Relaxed structures: NbCu2

In NbCu2 at 4.5 GPa, every Cu atom was replaced by Co or Ir. Each began in the structure of NbCu2, and the atoms and the lattice relaxed at 4.5 GPa within its symmetry.

NbCo2 (P6422), at 4.5 GPa, spin-polarized, relaxed in PBE (VASP):
{"group": "P6_422", "cell": {"a": 4.533, "c": 6.422}, "sites": [["Co", "6j", 0.1662, 0.3325, 0.5], ["Nb", "3d", 0, 0.5, "5/6"]]}

NbIr2 (P6422), at 4.5 GPa, relaxed in PBE (VASP):
{"group": "P6_422", "cell": {"a": 4.865, "c": 6.856}, "sites": [["Ir", "6j", 0.1686, 0.3372, 0.5], ["Nb", "3d", 0, 0.5, "5/6"]]}
